Relaxed structures: BaFe2PAs

Films of BaFe2PAs with (100) faces were cut to different thicknesses. Each has the bulk's composition, and bare surfaces. The in-plane lattice was held at the bulk's, and all atoms relaxed.

BaFe2PAs (I4mm), relaxed in PBEsol (GPAW):
{"group": "I4mm", "cell": {"a": 3.844, "c": 12.33}, "sites": [["As", "2a", 0, 0, 0.3473], ["Ba", "2a", 0, 0, 0.0042], ["Fe", "4b", 0, 0.5, 0.2443], ["P", "2a", 0, 0, 0.6599]]}

The (100) surface of BaFe2PAs (I4mm), 3.8 Å film, relaxed in PBEsol (GPAW) (doubtful):
10
Lattice="12.33 0 0 0 3.8445 0 0 0 14.9222" pbc="T T F"
As 9.219 1.922 5.642
P 3.11 1.922 5.973
Fe 9.108 0 6.811
Fe 3.217 0 6.983
Ba 6.171 1.922 7.418
Ba 0.006 0 7.505
Fe 9.382 1.922 7.939
Fe 2.943 1.922 8.112
P 9.275 0 8.949
As 3.054 0 9.28

The (100) surface of BaFe2PAs (I4mm), 5.8 Å film, relaxed in PBEsol (GPAW) (doubtful):
15
Lattice="12.33 0 0 0 3.8445 0 0 0 16.8445" pbc="T T F"
Ba 6.262 1.922 6.26
As 10.156 1.922 6.425
Fe 8.993 0 6.643
P 2.22 1.922 6.553
Fe 3.121 0 6.743
Ba 0.014 0 8.422
As 4.654 0 8.422
P 7.869 0 8.422
Fe 3.321 1.922 8.422
Fe 8.949 1.922 8.422
Fe 3.121 0 10.101
Fe 8.993 0 10.202
P 2.22 1.922 10.292
As 10.156 1.922 10.42
Ba 6.262 1.922 10.585

The (100) surface of BaFe2PAs (I4mm), 7.7 Å film, relaxed in PBEsol (GPAW) (doubtful):
20
Lattice="12.33 0 0 0 3.8445 0 0 0 18.7667" pbc="T T F"
P 2.55 1.922 6.427
Ba 6.193 1.922 6.449
As 9.878 1.922 6.361
Fe 3.419 0 6.775
Fe 8.794 0 6.84
Ba 0.069 0 7.734
Fe 3.232 1.922 8.497
Fe 8.942 1.922 8.537
P 7.862 0 8.747
As 4.548 0 8.761
P 1.697 1.922 10.02
As 10.713 1.922 10.006
Fe 2.777 0 10.23
Fe 9.397 0 10.27
Ba 6.234 1.922 11.033
Fe 2.629 1.922 11.927
Fe 9.584 1.922 11.992
Ba 0.028 0 12.318
P 8.714 0 12.34
As 3.713 0 12.405
